BiTlSe3 (R3m)

BiTlSe3 was modelled from BiInSe3 (R3m) by replacing In by Tl.

Structure relaxed by r2SCAN+D3(BJ) in our DFT code. Relaxed separately: the hybrid HSE06+D3(BJ) (our DFT code) and rVV10 (our DFT code).

Computing times, on virtual CPUs of a shared AMD EPYC server
Method | k-points | One run
r2SCAN+D3(BJ) (our DFT code) | 7×7×7 | 49 s on 1 CPU
r2SCAN+D3(BJ) (VASP) | 7×7×7 | not given
rVV10 (our DFT code) | 7×7×7 | 39 s on 1 CPU
TASK (VASP) | 7×7×7 | not given
r2SCAN+rVV10 (VASP) | 7×7×7 | not given
r2SCANh (our DFT code) | 4×4×4 | 35 s on 2 CPUs
HSE06+D3(BJ) (our DFT code) | 4×4×4 | 85 s on 1 CPU
RPA@r2SCAN (VASP) | n/a | not given
One run is the wall time to compute the 5-atom cell from scratch, at fixed geometry with those k-points, plus any analysis of its bands, orbitals and charges, which differs between methods. Semilocal runs correct the energies, forces and stresses of HSE06+D3(BJ) (our DFT code) for a coarse k-mesh, and a single run's time leaves them out. The RPA's time for a cell covers about twenty starts of its program, on the primitive cell and several k-meshes, which count as one run.

A machine-learned potential finds that this structure, once disturbed, distorts and gains at least 6 meV per atom. Spin-orbit coupling is left out of the properties listed below, though the crystal holds Bi and Tl. HSE06+D3(BJ) (our DFT code): In tests on layered crystals, this functional made a layer's own lattice about 1% too small, and put the layers about 3% too close. The HSE06+D3(BJ) k-mesh is coarse, which can put its gap about 0.05 eV off.

The crystal is trigonal (R3m). Its primitive cell in fractional coordinates:
a, b, c = 4.128, 4.128, 9.716 Å; α, β, γ = 90°, 102.26°, 120°
Se 0.2171 0.6085 0.8256
Se 0.7952 0.3976 0.1928
Se 0.3561 0.178 0.5341
Tl 0.5943 0.7972 0.3915
Bi 0.9941 0.9971 0.9912

Tl has 6 Se at 2.74 to 3.03 Å; Bi has 6 Se at 2.85 to 3.05 Å.

Property | r2SCAN+D3(BJ) | HSE06+D3(BJ) | rVV10
Band gap (eV) | 0.46 | 0.59 | 0.10
Formation energy (eV/atom) | −0.310 | −0.285 | −0.229
Volume per atom (Å³) | 27.80 | 26.14 | 28.85
Harmonic-mean electron mass (m_e) | 0.240 | 0.193 | n/a
Harmonic-mean hole mass (m_e) | 0.44 | 0.36 | n/a
Highest TO phonon at Γ (cm⁻¹) | 177 | n/a | 155

In r2SCAN+D3(BJ) the gap is indirect; the valence edge is mainly Se p; the conduction edge is mainly Se p and Tl s. Local-orbital vdW-DF2 in the program SIESTA disagrees on the volume per atom, giving 32.56 Å³.

At 0 K, r2SCAN+D3(BJ) finds no imaginary vibration at the zone centre, though rVV10 finds almost no stiffness against one strain. The RPA's numerical error is about 5 meV per atom in a crystal with a clear gap and 15 in one without, or at times three times that, so it doesn't resolve smaller differences. In RPA@r2SCAN (VASP), at the r2SCAN+D3(BJ) geometry, this crystal's formation energy from the elements is −0.263 eV/atom.